Relaxed structures from a DFT study of Sb on P's site in BP (F-43m); neutral

They can include metastable forms, forms that only their symmetry keeps from distorting, and reference structures, such as a clean host or a free molecule. Many lattices were held, and may come from another functional.

A supercell with the defect (32 B, 31 P and 1 Sb atoms), relaxed in r2SCAN:
64
Lattice="0 9.0641 0 -9.0641 0 0 0 0 9.0641" pbc="T T T"
B -4.531 0.004 0.001
B -2.264 2.265 0.001
B -9.061 4.533 0.001
B -4.514 4.55 0.001
B -6.799 6.8 0.001
B -2.281 6.783 0.001
Sb -7.932 1.132 1.134
P -3.4 1.132 1.134
P -5.639 3.426 1.123
P -1.162 3.426 1.146
P -7.932 5.664 1.134
P -3.4 5.664 1.134
P -5.639 7.902 1.146
P -1.162 7.902 1.123
B -2.264 0.004 2.262
B -4.531 2.265 2.262
B -6.799 4.533 2.262
B -2.281 4.55 2.263
B -9.061 6.8 2.262
B -4.514 6.783 2.263
B -0.112 2.381 2.378
B -6.683 8.952 2.378
P -5.639 1.12 3.428
P -1.162 1.143 3.428
P -7.944 3.426 3.428
P -3.404 3.399 3.401
P -5.666 5.66 3.401
P -1.135 5.667 3.401
P -7.921 7.902 3.428
P -3.397 7.929 3.401
B -9.061 0.004 4.53
B -4.514 0.003 4.547
B -6.799 2.265 4.53
B -2.281 2.265 4.547
B -9.061 4.55 4.547
B -4.532 4.532 4.53
B -6.799 6.783 4.547
B -2.264 6.8 4.53
P -7.932 1.132 5.666
P -3.4 1.132 5.666
P -5.666 3.399 5.663
P -1.135 3.399 5.67
P -7.932 5.664 5.666
P -3.4 5.664 5.666
P -5.666 7.929 5.67
P -1.135 7.929 5.663
B -6.799 0.004 6.798
B -2.281 0.003 6.78
B -9.061 2.265 6.798
B -4.514 2.265 6.78
B -6.799 4.55 6.78
B -2.264 4.532 6.798
B -9.061 6.783 6.78
B -4.532 6.8 6.798
P -5.639 1.143 7.905
P -1.162 1.12 7.905
P -7.921 3.426 7.905
P -3.397 3.399 7.932
P -5.666 5.667 7.932
P -1.135 5.66 7.932
P -7.944 7.902 7.905
P -3.404 7.929 7.932
B -6.683 2.381 8.949
B -0.112 8.952 8.949

A supercell with the defect (108 B, 107 P and 1 Sb atoms), relaxed in r2SCAN:
216
Lattice="0 13.5962 0 -13.5962 0 0 0 0 13.5962" pbc="T T T"
B -9.062 0.002 0.002
B -2.268 2.264 0.002
B -13.594 4.534 0.002
B -4.533 4.534 0
B -6.792 6.805 -0.001
B -2.268 6.8 0
B -9.062 9.063 0
B -4.538 9.058 -0.001
B -11.332 11.328 0.002
B -6.797 11.328 0
Sb -12.463 1.133 1.133
P -7.927 1.133 1.133
P -3.403 1.133 1.133
P -10.164 3.432 1.121
P -5.665 3.4 1.133
P -1.166 3.432 1.146
P -12.463 5.669 1.133
P -7.918 5.678 1.132
P -3.412 5.678 1.134
P -10.196 7.931 1.133
P -5.665 7.931 1.133
P -1.135 7.931 1.133
P -12.463 10.193 1.133
P -7.918 10.184 1.134
P -3.412 10.184 1.132
P -10.165 12.43 1.146
P -1.166 12.43 1.121
P -5.665 12.462 1.133
B -6.796 -0.001 2.267
B -2.268 0.002 2.264
B -9.062 2.264 2.264
B -4.534 2.268 2.267
B -11.332 4.534 2.264
B -6.797 4.534 2.266
B -2.291 4.557 2.267
B -9.062 6.8 2.266
B -4.538 6.805 2.266
B -0.001 6.801 2.267
B -11.329 9.062 2.267
B -6.792 9.058 2.266
B -2.268 9.063 2.266
B -13.594 11.328 2.264
B -9.039 11.306 2.267
B -4.533 11.328 2.266
B -0.117 2.383 2.383
B -11.213 13.479 2.383
P -10.165 1.12 3.432
P -5.665 1.133 3.401
P -1.166 1.145 3.432
P -12.476 3.432 3.432
P -7.931 3.399 3.399
P -3.407 3.403 3.403
P -10.197 5.665 3.399
P -5.666 5.667 3.401
P -1.137 5.672 3.403
P -12.463 7.931 3.401
P -7.93 7.93 3.401
P -3.401 7.932 3.401
P -10.193 10.189 3.403
P -5.664 10.195 3.401
P -1.133 10.196 3.399
P -12.452 12.43 3.432
P -7.924 12.459 3.403
P -3.4 12.463 3.399
B -13.594 0.002 4.534
B -4.533 0 4.534
B -11.332 2.264 4.534
B -6.797 2.266 4.534
B -9.064 4.532 4.531
B -4.535 4.535 4.535
B -11.33 6.8 4.534
B -6.798 6.798 4.533
B -2.269 6.802 4.535
B -9.061 9.061 4.535
B -4.532 9.065 4.533
B 0 9.063 4.534
B -6.794 11.327 4.535
B -2.265 11.331 4.531
B -9.039 -0.001 4.557
B -2.291 2.267 4.557
B -0.001 4.557 4.557
B -11.329 11.306 4.557
P -12.463 1.133 5.669
P -7.918 1.132 5.679
P -3.412 1.134 5.678
P -10.197 3.399 5.666
P -5.666 3.4 5.667
P -1.137 3.403 5.673
P -12.465 5.678 5.679
P -7.931 5.665 5.665
P -3.401 5.666 5.667
P -10.196 7.93 5.667
P -5.665 7.931 5.666
P -1.135 7.932 5.667
P -12.462 10.184 5.678
P -7.93 10.196 5.667
P -3.399 10.197 5.665
P -10.193 12.459 5.673
P -5.664 12.461 5.667
P -1.133 12.463 5.666
B -11.329 -0.001 6.8
B -6.792 0 6.804
B -2.268 0 6.799
B -9.062 2.266 6.799
B -4.538 2.267 6.804
B -0.001 2.268 6.8
B -11.33 4.534 6.799
B -6.798 4.533 6.798
B -2.269 4.535 6.802
B -9.063 6.798 6.798
B -4.532 6.799 6.798
B 0 6.805 6.804
B -11.329 9.058 6.804
B -6.797 9.064 6.799
B -2.267 9.065 6.798
B -9.061 11.328 6.802
B -4.532 11.329 6.798
B 0 11.328 6.799
P -10.196 1.133 7.931
P -5.665 1.133 7.931
P -1.135 1.133 7.931
P -12.463 3.4 7.931
P -7.93 3.4 7.93
P -3.401 3.4 7.932
P -10.196 5.667 7.93
P -5.665 5.665 7.931
P -1.135 5.667 7.932
P -12.463 7.931 7.931
P -7.931 7.931 7.931
P -3.4 7.931 7.931
P -10.196 10.195 7.932
P -5.665 10.196 7.931
P -1.135 10.195 7.93
P -12.463 12.462 7.931
P -7.93 12.461 7.932
P -3.401 12.461 7.93
B -9.062 0 9.063
B -4.538 0 9.058
B -0.001 -0.001 9.062
B -11.329 2.268 9.062
B -6.792 2.267 9.058
B -2.268 2.266 9.063
B -9.061 4.535 9.06
B -4.532 4.533 9.064
B 0 4.534 9.063
B -11.329 6.805 9.058
B -6.797 6.799 9.063
B -2.267 6.798 9.064
B -9.063 9.065 9.064
B -4.532 9.064 9.063
B 0 9.058 9.058
B -11.33 11.328 9.063
B -6.798 11.329 9.064
B -2.269 11.327 9.06
P -12.463 1.133 10.193
P -7.918 1.134 10.184
P -3.412 1.132 10.184
P -10.193 3.403 10.19
P -5.664 3.4 10.196
P -1.133 3.399 10.197
P -12.462 5.678 10.184
P -7.93 5.666 10.196
P -3.399 5.665 10.197
P -10.196 7.932 10.196
P -5.665 7.931 10.197
P -1.135 7.93 10.196
P -12.465 10.184 10.184
P -7.931 10.197 10.197
P -3.401 10.196 10.196
P -10.197 12.463 10.197
P -5.666 12.461 10.196
P -1.137 12.459 10.19
B -11.332 0.002 11.328
B -6.797 0 11.328
B -2.291 -0.001 11.305
B -13.594 2.264 11.328
B -9.039 2.268 11.305
B -4.533 2.266 11.328
B -6.794 4.535 11.327
B -2.265 4.532 11.33
B -11.329 4.557 11.305
B -9.061 6.802 11.327
B -4.532 6.798 11.329
B 0 6.8 11.328
B -11.33 9.063 11.328
B -6.798 9.065 11.329
B -2.269 9.061 11.327
B -9.064 11.331 11.33
B -4.536 11.328 11.327
B -0.001 11.306 11.305
P -10.164 1.145 12.43
P -1.166 1.12 12.431
P -12.451 3.432 12.43
P -12.476 12.43 12.431
P -5.665 1.133 12.462
P -7.924 3.403 12.459
P -3.4 3.399 12.463
P -10.193 5.672 12.459
P -5.664 5.667 12.462
P -1.133 5.665 12.463
P -12.463 7.931 12.462
P -7.93 7.932 12.462
P -3.401 7.93 12.462
P -10.197 10.196 12.463
P -5.666 10.195 12.462
P -1.137 10.189 12.459
P -7.931 12.463 12.463
P -3.407 12.459 12.459
B -11.212 2.385 13.478
B -0.117 13.479 13.479
B -4.534 -0.001 13.595
B -6.796 2.268 13.595
B -9.039 4.557 13.595
B -11.329 6.8 13.595
B -0.001 9.062 13.595
B -2.291 11.306 13.595

A supercell with the defect (32 B, 31 P and 1 Sb atoms), relaxed in HSE06 with r2SCAN's correction to the forces for the k-mesh:
64
Lattice="0 9.0329 0 -9.0329 0 0 0 0 9.0329" pbc="T T T"
B -4.516 0.003 0.001
B -2.256 2.257 0.001
B -9.029 4.517 0.001
B -4.499 4.534 0
B -6.776 6.777 0.001
B -2.273 6.76 0
Sb -7.905 1.128 1.13
P -3.389 1.128 1.131
P -5.619 3.414 1.12
P -1.158 3.414 1.141
P -7.905 5.644 1.131
P -3.389 5.644 1.131
P -5.619 7.875 1.141
P -1.158 7.875 1.12
B -2.256 0.004 2.255
B -4.516 2.257 2.255
B -6.776 4.517 2.255
B -2.273 4.534 2.256
B -9.029 6.777 2.255
B -4.499 6.76 2.256
B -0.109 2.371 2.368
B -6.662 8.924 2.368
P -5.619 1.117 3.416
P -1.158 1.138 3.416
P -7.916 3.414 3.416
P -3.392 3.387 3.389
P -5.646 5.641 3.389
P -1.131 5.647 3.389
P -7.895 7.875 3.416
P -3.386 7.902 3.389
B -9.029 0.004 4.514
B -4.499 0.003 4.531
B -6.776 2.257 4.514
B -2.273 2.258 4.531
B -9.03 4.534 4.531
B -4.516 4.517 4.514
B -6.775 6.76 4.531
B -2.256 6.777 4.514
P -7.905 1.128 5.647
P -3.389 1.127 5.647
P -5.646 3.387 5.644
P -7.905 5.644 5.647
P -3.389 5.644 5.647
P -1.131 7.902 5.644
P -1.131 3.387 5.65
P -5.646 7.902 5.65
B -6.776 0.003 6.774
B -2.273 0.003 6.757
B -9.029 2.257 6.774
B -4.499 2.258 6.757
B -6.775 4.534 6.757
B -2.256 4.517 6.774
B -9.03 6.76 6.757
B -4.516 6.777 6.774
P -5.619 1.138 7.877
P -1.158 1.117 7.878
P -7.895 3.414 7.877
P -3.386 3.387 7.904
P -5.646 5.647 7.904
P -1.131 5.641 7.904
P -7.916 7.875 7.878
P -3.392 7.902 7.904
B -6.662 2.371 8.92
B -0.109 8.924 8.921

A supercell with the defect (32 B, 31 P and 1 Sb atoms), relaxed in PBEsol with r2SCAN's correction to the forces for the k-mesh:
64
Lattice="0 9.0421 0 -9.0421 0 0 0 0 9.0421" pbc="T T T"
B -4.521 0.003 0.001
B -2.258 2.26 0.001
B -9.039 4.522 0.001
B -4.503 4.539 0
B -6.782 6.784 0.001
B -2.276 6.766 0
Sb -7.912 1.13 1.131
P -3.392 1.129 1.132
P -5.624 3.418 1.122
P -1.16 3.418 1.142
P -3.392 5.65 1.132
P -7.913 5.65 1.132
P -5.624 7.882 1.142
P -1.16 7.882 1.122
B -2.258 0.003 2.257
B -4.521 2.26 2.257
B -6.782 4.522 2.257
B -2.276 4.539 2.258
B -9.039 6.784 2.257
B -4.503 6.766 2.258
B -0.114 2.377 2.375
B -6.665 8.928 2.375
P -5.624 1.119 3.421
P -1.16 1.139 3.421
P -7.923 3.418 3.421
P -3.395 3.39 3.393
P -5.652 5.647 3.393
P -1.132 5.653 3.393
P -7.904 7.882 3.421
P -3.389 7.91 3.393
B -9.039 0.003 4.519
B -4.503 0.002 4.536
B -6.782 2.26 4.519
B -2.276 2.261 4.536
B -9.04 4.539 4.536
B -4.521 4.522 4.519
B -6.781 6.766 4.536
B -2.259 6.784 4.519
P -5.652 3.39 5.65
P -1.132 7.91 5.65
P -7.913 1.129 5.653
P -3.392 1.129 5.653
P -1.132 3.39 5.656
P -7.913 5.65 5.653
P -3.392 5.65 5.653
P -5.652 7.91 5.656
B -6.782 0.003 6.781
B -2.276 0.002 6.764
B -9.039 2.26 6.781
B -4.503 2.261 6.764
B -6.781 4.539 6.764
B -2.258 4.522 6.781
B -9.04 6.766 6.764
B -4.521 6.784 6.781
P -5.624 1.139 7.884
P -1.16 1.119 7.885
P -7.903 3.418 7.884
P -3.389 3.39 7.913
P -1.132 5.647 7.913
P -5.652 5.653 7.913
P -7.923 7.882 7.885
P -3.395 7.91 7.913
B -6.664 2.378 8.925
B -0.114 8.928 8.926
